Relaxed structures: Rb2NiF6

The amount of O in Rb2NiF6 was varied, by putting it in place of one F atom in cells of 36 and 9 atoms. In each cell the atoms and the lattice relaxed.

O substituting for F in Rb2NiF6 (Fm-3m), 4.17% O, spin-polarized, relaxed in PBEsol (Quantum ESPRESSO):
{"group": "P4mm", "cell": {"a": 8.427, "c": 8.408}, "sites": [["F", "1a", 0, 0, 0.2146], ["F", "1a", 0, 0, 0.7892], ["F", "1b", 0.5, 0.5, 0.2114], ["F", "2c", 0, 0.5, 0.2881], ["F", "2c", 0, 0.5, 0.7135], ["F", "4e", 0, 0.2122, 0.002], ["F", "4e", 0, 0.2878, 0.5006], ["F", "4f", 0.2122, 0.5, 0.5011], ["F", "4f", 0.2869, 0.5, 0.9958], ["Ni", "1a", 0, 0, 0.0023], ["Ni", "1b", 0.5, 0.5, 0.9933], ["Ni", "2c", 0, 0.5, 0.5008], ["O", "1b", 0.5, 0.5, 0.788], ["Rb", "4d", 0.2471, 0.2471, 0.7495], ["Rb", "4d", 0.2522, 0.2522, 0.2499]]}

O substituting for F in Rb2NiF6 (Fm-3m), 16.7% O, spin-polarized, relaxed in PBEsol (Quantum ESPRESSO):
9
Lattice="0 4.2226 4.192 4.192 0 4.192 4.192 4.2226 0" pbc="T T T"
F 4.192 4.217 1.796
Rb 2.096 2.113 2.096
F 4.192 1.802 4.192
F 1.796 4.217 4.192
F 6.588 4.217 4.192
O 4.192 6.689 4.192
Ni 4.192 8.418 4.192
Rb 6.288 6.336 6.288
F 4.192 4.217 6.588
